Crystal record: LaAlNb2O8 (Cm)

LaAlNb2O8 was derived from LuAlNb2O8 (Cm; itself made from AlTaO4 by substitution) by replacing Lu by La.

How was it computed?
We optimised the atoms and lattice with plane-wave r2SCAN in VASP, keeping the symmetry. We then ran the hybrid HSE06 (VASP) on the result. For comparison we relaxed it with PBE (VASP).

Computing times, on virtual CPUs of a shared server
Method | k-points | One run
r2SCAN (VASP) | 7×7×4 | not given
r2SCAN (GPAW) | 7×7×4 | 19 min on 8 CPUs
PBE (VASP) | 7×7×4 | not given
rSCAN (VASP) | 7×7×4 | not given
HSE06 (VASP) | 4×4×2 | not given
One run is the wall time to compute the 12-atom cell from scratch, at fixed geometry with those k-points, plus any analysis of its bands, orbitals and charges, which differs between methods.

Where are the atoms?
The crystal is monoclinic (Cm). Its primitive cell in extended XYZ format, in Å:
12
Lattice="6.3669 -1.9316 -0.3009 6.3669 1.9316 -0.3009 -2.3779 0 7.1728" pbc="T T T"
O 7.494 0 1.393
O 2.605 0 5.565
O -1.24 0 5.795
O 12.137 0 0.117
O 9.573 0 3.251
O 0.408 0 3.6
O 7.379 0 5.521
O 2.648 0 0.955
Al 0.589 0 5.402
Nb 0.882 0 1.828
Nb 9.634 0 5.041
La 10.025 0 0.959

La has 6 O at 2.20 to 2.62 Å; Al has 5 O at 1.81 to 2.02 Å.

What does the calculation predict?
Property | r2SCAN | HSE06 | PBE
Band gap (eV) | 3.40 | 4.46 | 3.12
Formation energy (eV/atom) | −3.092 | n/a | −2.849
Volume per atom (Å³) | 14.47 | n/a | 14.86
Harmonic-mean electron mass (m_e) | 1.270 | n/a | 1.489

In r2SCAN the gap is indirect; the valence edge is mainly O p; the conduction edge is mainly Nb d.

What is known of its stability?
At 0 K, the machine-learned potential MACE-MPA-0 finds it unstable, with imaginary vibration in a supercell of 48 atoms (down to 81i cm⁻¹).